Relaxed structures: SnGe

Shear strain was applied to SnGe between [100] and [010]. The strain is the decrease of the right angle between them, in hundredths of a radian. Only the atoms relaxed in the strained cells.

SnGe (Fmmm), relaxed in r2SCAN (VASP):
{"group": "Fmmm", "cell": {"a": 5.442, "b": 6.032, "c": 11.387}, "sites": [["Ge", "8h", 0, 0.2138, 0.5], ["Sn", "8i", 0, 0, 0.196]]}

SnGe (Fmmm), +1.2% shear strain between [100] and [010], relaxed in r2SCAN (VASP):
{"group": "C2/m", "cell": {"a": 5.444, "b": 11.378, "c": 4.039, "beta": 131.68}, "sites": [["Ge", "4i", 0.2115, 0, 0.9276], ["Sn", "4h", 0, 0.304, 0.5]]}

SnGe (Fmmm), +1.2% shear strain between [100] and [010], relaxed in PBE (VASP):
{"group": "C2/m", "cell": {"a": 5.485, "b": 11.524, "c": 4.079, "beta": 131.56}, "sites": [["Ge", "4i", 0.2118, 0.5, 0.9255], ["Sn", "4h", 0, 0.196, 0.5]]}

SnGe (Fmmm), +2.4% shear strain between [100] and [010], relaxed in r2SCAN (VASP):
{"group": "C2/m", "cell": {"a": 5.444, "b": 11.378, "c": 4.015, "beta": 131.3}, "sites": [["Ge", "4i", 0.2095, 0, 0.9273], ["Sn", "4h", 0, 0.3042, 0.5]]}

SnGe (Fmmm), +2.4% shear strain between [100] and [010], relaxed in PBE (VASP):
{"group": "C2/m", "cell": {"a": 5.485, "b": 11.524, "c": 4.054, "beta": 131.18}, "sites": [["Ge", "4i", 0.2106, 0, 0.9255], ["Sn", "4h", 0, 0.3041, 0.5]]}

SnGe (Fmmm), +3.6% shear strain between [100] and [010], relaxed in r2SCAN (VASP):
{"group": "C2/m", "cell": {"a": 5.445, "b": 11.378, "c": 3.99, "beta": 130.92}, "sites": [["Ge", "4i", 0.208, 0, 0.9269], ["Sn", "4h", 0, 0.3043, 0.5]]}

SnGe (Fmmm), +3.6% shear strain between [100] and [010], relaxed in PBE (VASP):
{"group": "C2/m", "cell": {"a": 5.486, "b": 11.524, "c": 4.03, "beta": 130.8}, "sites": [["Ge", "4i", 0.2093, 0, 0.9254], ["Sn", "4h", 0, 0.3042, 0.5]]}
